Cubic Ca2CuGa from first principles

This crystal was modelled from Ca2AuGa (Fm-3m) by replacing Au by Cu.

Our DFT code relaxed the cell in r2SCAN, with our DFT code's soft PAW datasets, plane waves to 500 eV, Gaussian smearing of 0.1 eV. A copy was also relaxed with the hybrid HSE06 (our DFT code).

Computing times, on virtual CPUs of a shared AMD EPYC server
Method | k-points | One run
r2SCAN (our DFT code) | 8×8×8 | 22 s on 1 CPU
SCAN (VASP) | 8×8×8 | not given
HSE06 (our DFT code) | 7×7×7 | 23 s on 4 CPUs
One run is the wall time to compute the 4-atom cell from scratch, at fixed geometry with those k-points, plus any analysis of its bands, orbitals and charges, which differs between methods.

The plasma energy is the unscreened one, from the bands' slopes on the Fermi surface, which was sampled on a fine grid of its own, and not on the k-mesh. It is not the plasmon's energy, which is shifted by transitions between bands. Among metals that have been measured, Drude fits to optical data mostly come within 10% of such values for simple and noble metals. They are up to about 40% lower for transition metals and their compounds, and lower still for strongly correlated ones. The resistivity is only the part that phonons cause in a perfect, ordered crystal, by the Boltzmann equation with harmonic phonons and no thermal expansion. ABINIT's is scaled to our DFT code's PBEsol plasma energy. In tests, half of 74 compounds measured 1.1 to 2 times r2SCAN's value, or 1.2 to 2.1 times PBEsol's, in part from their defects. A quarter measured more, carbides often several times as much, and a few about a third less than was computed. HSE06 tends to make a metal's bands too wide and its moments too large, so a GGA is often nearer to measurement.

Property | Method and value
Formation energy (eV/atom) | r2SCAN gives −0.225, HSE06 gives −0.211
Volume per atom (Å³) | r2SCAN gives 23.24, HSE06 gives 24.22
Resistivity from phonons at 300 K (mean over directions), in μΩ cm | r2SCAN gives 25.0
Drude plasma energy (mean over directions), in eV | r2SCAN gives 5.55

It has no band gap in r2SCAN, and the states at the Fermi level are mainly Ga p. It has none in HSE06 either.

At 0 K, r2SCAN finds no imaginary vibration in a supercell of 32 atoms.

The crystal is cubic, Fm-3m (No. 225), with a = 7.191 Å. Its sites are Ca 8c (1/4, 1/4, 1/4); Ga 4b (0, 0, 1/2); Cu 4a (0, 0, 0).